ReHfSe4 (Cmmm)

ReHfSe4 was derived from WTiSe4 (Cmmm; itself made from TiO2 by substitution) by replacing W by Re, then replacing Ti by Hf.

We optimised the atoms and lattice with plane-wave r2SCAN in VASP, keeping the symmetry. For comparison we relaxed it with PBEsol (VASP) and the machine-learned potential PET-OMat-S.

Computing times, on virtual CPUs of a shared Intel Xeon server
Method | k-points | One run
r2SCAN (VASP) | 7×7×12 | not given
r2SCAN (GPAW) | 7×7×12 | 6.5 min on 8 CPUs
PBEsol (VASP) | 7×7×12 | not given
r2SCAN+rVV10 (VASP) | 7×7×12 | not given
rMS-RPBEl (VASP) | 7×7×12 | not given
PET-OMat-S | n/a | under 1 s on 1 CPU
One run is the wall time to compute the 6-atom cell from scratch, at fixed geometry with those k-points, plus any analysis of its bands, orbitals and charges, which differs between methods.

A machine-learned potential finds that this structure, once disturbed, distorts and gains at least 73 meV per atom. r2SCAN tends to overstate a metal's moments. The density of states is a broadened average over interpolated bands, and can be 20% or more from the value at the Fermi level itself. Bulk ReHfSe4 was computed with parallel spins. At its relaxed geometry under PBEsol, the lower of two antiparallel starts ends within 15 meV per magnetic atom, so the true order is left open. That test may not hold for r2SCAN, which finds much larger moments.

The crystal is orthorhombic (Cmmm). Its primitive cell in POSCAR format:
ReHfSe4
1.0
4.3635 -4.3517 0
4.3635 4.3517 0
0 0 3.7336
Hf Se Re
1 4 1
Direct
0.5 0.5 0
0.2928 0.7072 0.5
0.8093 0.8093 0
0.1907 0.1907 0
0.7072 0.2928 0.5
0 0 0.5

Property | r2SCAN | PBEsol | PET-OMat-S
Formation energy (eV/atom) | −0.622 | −0.469 | −0.475
Spin moment per atom (μB) | 0.30 | 0.15 | n/a
Volume per atom (Å³) | 23.63 | 22.89 | 24.08
Density of states at E_F (states/eV per atom) | 0.50 | 0.70 | n/a

It has no band gap in r2SCAN, and the states at the Fermi level are mainly Re d and Se p. LDA in the program GPAW disagrees on the density of states at E_F, giving 0.91 states/eV per atom.

At 0 K, PET-OMat-S finds it unstable, with imaginary vibration in a supercell of 48 atoms (down to 63i cm⁻¹).